Relaxed structures: Mg2RhSi

Films of Mg2RhSi were cut with (10-10) or (11-20) faces. Each has the bulk's composition, and bare surfaces. Indices refer to the conventional cell of the ordered crystal (P63/mmc). The in-plane lattice was held at the bulk's, and all atoms relaxed.

Mg2RhSi (P63/mmc), relaxed in r2SCAN+rVV10:
{"group": "P6_3/mmc", "cell": {"a": 4.16, "c": 8.835}, "sites": [["Mg", "4f", "1/3", "2/3", 0.5855], ["Rh", "2c", "1/3", "2/3", 0.25], ["Si", "2b", 0, 0, 0.25]]}

The (10-10) surface of Mg2RhSi (P63/mmc), 10.8 Å film, relaxed in r2SCAN+rVV10:
24
Lattice="4.1601 0 0 0 8.8358 0 0 0 22.6081" pbc="T T F"
Mg 0 4.9 6.523
Mg 0 8.353 6.523
Rh 0 2.209 6.698
Si 2.08 2.209 7.706
Si 2.08 6.627 7.669
Rh 0 6.627 8.771
Mg 0 0.809 9.005
Mg 0 3.609 9.005
Mg 2.08 5.18 10.083
Mg 2.08 8.073 10.083
Rh 2.08 2.209 10.158
Si 0 6.627 11.174
Si 0 2.209 11.434
Mg 2.08 0.763 12.525
Mg 2.08 3.655 12.525
Rh 2.08 6.627 12.45
Mg 0 5.227 13.603
Mg 0 8.027 13.603
Rh 0 2.209 13.837
Si 2.08 2.209 14.939
Si 2.08 6.627 14.902
Rh 0 6.627 15.91
Mg 0 0.482 16.085
Mg 0 3.936 16.085

The (11-20) surface of Mg2RhSi (P63/mmc), 10.4 Å film, relaxed in r2SCAN:
40
Lattice="8.8793 0 0 0 7.2142 0 0 0 21.3208" pbc="T T F"
Mg 0.628 1.329 6.348
Mg 3.811 1.329 6.348
Mg 5.068 5.885 6.348
Mg 8.251 5.885 6.348
Si 6.659 3.389 6.552
Si 2.22 3.826 6.552
Rh 6.659 1.08 6.656
Rh 2.22 6.135 6.656
Rh 2.22 2.419 8.526
Rh 6.659 4.796 8.526
Si 2.22 0.044 8.61
Mg 5.186 2.387 8.621
Mg 8.133 2.387 8.621
Mg 0.747 4.827 8.621
Mg 3.693 4.827 8.621
Si 6.659 7.17 8.61
Mg 0.775 1.196 10.66
Mg 3.665 1.196 10.66
Rh 6.659 1.201 10.66
Si 2.22 3.558 10.66
Si 6.659 3.657 10.66
Rh 2.22 6.013 10.66
Mg 5.214 6.018 10.66
Mg 8.105 6.018 10.66
Si 2.22 0.044 12.71
Mg 5.186 2.387 12.7
Mg 8.133 2.387 12.7
Mg 0.747 4.827 12.7
Mg 3.693 4.827 12.7
Si 6.659 7.17 12.71
Rh 2.22 2.419 12.795
Rh 6.659 4.796 12.795
Rh 6.659 1.08 14.665
Rh 2.22 6.135 14.665
Si 6.659 3.389 14.769
Si 2.22 3.826 14.769
Mg 0.628 1.329 14.973
Mg 3.811 1.329 14.973
Mg 5.068 5.885 14.973
Mg 8.251 5.885 14.973

The (11-20) surface of Mg2RhSi (P63/mmc), 10.4 Å film, relaxed in PBEsol:
40
Lattice="8.8015 0 0 0 7.2064 0 0 0 21.3208" pbc="T T F"
Mg 0.619 1.328 6.341
Mg 3.782 1.328 6.341
Mg 5.02 5.878 6.341
Mg 8.183 5.878 6.341
Si 6.601 3.391 6.555
Si 2.2 3.815 6.555
Rh 6.601 1.08 6.655
Rh 2.2 6.126 6.655
Rh 2.2 2.423 8.535
Rh 6.601 4.784 8.535
Si 2.2 0.052 8.609
Mg 5.125 2.379 8.617
Mg 8.078 2.379 8.617
Mg 0.724 4.828 8.617
Mg 3.677 4.828 8.617
Si 6.601 7.155 8.609
Mg 0.755 1.198 10.66
Mg 3.646 1.198 10.66
Rh 6.601 1.195 10.66
Si 2.2 3.566 10.66
Si 6.601 3.64 10.66
Rh 2.2 6.012 10.66
Mg 5.156 6.008 10.66
Mg 8.046 6.008 10.66
Si 2.2 0.052 12.712
Mg 5.125 2.379 12.704
Mg 8.078 2.379 12.704
Mg 0.724 4.828 12.704
Mg 3.677 4.828 12.704
Si 6.601 7.155 12.712
Rh 2.2 2.423 12.786
Rh 6.601 4.784 12.786
Rh 6.601 1.08 14.666
Rh 2.2 6.126 14.666
Si 6.601 3.391 14.765
Si 2.2 3.815 14.765
Mg 0.619 1.328 14.98
Mg 3.782 1.328 14.98
Mg 5.02 5.878 14.98
Mg 8.183 5.878 14.98

The (11-20) surface of Mg2RhSi (P63/mmc), 10.4 Å film, relaxed in r2SCAN+rVV10:
40
Lattice="8.8358 0 0 0 7.2055 0 0 0 21.3208" pbc="T T F"
Mg 0.622 1.333 6.339
Mg 3.795 1.333 6.339
Mg 5.04 5.873 6.339
Mg 8.213 5.873 6.339
Si 6.627 3.382 6.552
Si 2.209 3.824 6.552
Rh 6.627 1.073 6.658
Rh 2.209 6.133 6.658
Rh 2.209 2.417 8.528
Rh 6.627 4.788 8.528
Si 2.209 0.046 8.614
Mg 5.156 2.382 8.62
Mg 8.098 2.382 8.62
Mg 0.738 4.823 8.62
Mg 3.68 4.823 8.62
Si 6.627 7.16 8.614
Mg 0.767 1.196 10.66
Mg 3.651 1.196 10.66
Rh 6.627 1.2 10.66
Si 2.209 3.556 10.66
Si 6.627 3.65 10.66
Rh 2.209 6.006 10.66
Mg 5.184 6.009 10.66
Mg 8.069 6.009 10.66
Si 2.209 0.046 12.707
Mg 5.156 2.382 12.701
Mg 8.098 2.382 12.701
Mg 0.738 4.823 12.701
Mg 3.68 4.823 12.701
Si 6.627 7.16 12.707
Rh 2.209 2.417 12.793
Rh 6.627 4.788 12.793
Rh 6.627 1.073 14.663
Rh 2.209 6.133 14.663
Si 6.627 3.382 14.769
Si 2.209 3.824 14.769
Mg 0.622 1.333 14.982
Mg 3.795 1.333 14.982
Mg 5.04 5.873 14.982
Mg 8.213 5.873 14.982
